Relaxed structures: Li8PtO6

Hydrostatic pressure was applied to Li8PtO6. The atoms and the lattice relaxed at each pressure.

Li8PtO6 (R-3), at 2.5 GPa, relaxed in PBEsol (VASP):
{"group": "R-3", "cell": {"a": 5.368, "c": 14.799}, "sites": [["Li", "6c", 0, 0, 0.3418], ["Li", "18f", 0.0177, 0.3155, 0.2159], ["O", "18f", 0.0123, 0.3177, 0.0801], ["Pt", "3a", 0, 0, 0]]}

Li8PtO6 (R-3), at 5 GPa, relaxed in PBEsol (VASP):
{"group": "R-3", "cell": {"a": 5.334, "c": 14.68}, "sites": [["Li", "6c", 0, 0, 0.341], ["Li", "18f", 0.017, 0.3681, 0.8823], ["O", "18f", 0.0117, 0.3188, 0.0801], ["Pt", "3a", 0, 0, 0]]}

Li8PtO6 (R-3), at 10 GPa, relaxed in PBEsol (VASP):
{"group": "R-3", "cell": {"a": 5.274, "c": 14.474}, "sites": [["Li", "6c", 0, 0, 0.3397], ["Li", "18f", 0.0156, 0.6491, 0.8819], ["O", "18f", 0.0106, 0.6898, 0.0802], ["Pt", "3a", 0, 0, 0]]}

Li8PtO6 (R-3), at 10 GPa, relaxed in r2SCAN (VASP):
{"group": "R-3", "cell": {"a": 5.279, "c": 14.522}, "sites": [["Li", "6c", 0, 0, 0.3392], ["Li", "18f", 0.0143, 0.3646, 0.8816], ["O", "18f", 0.0096, 0.3212, 0.0804], ["Pt", "3a", 0, 0, 0]]}
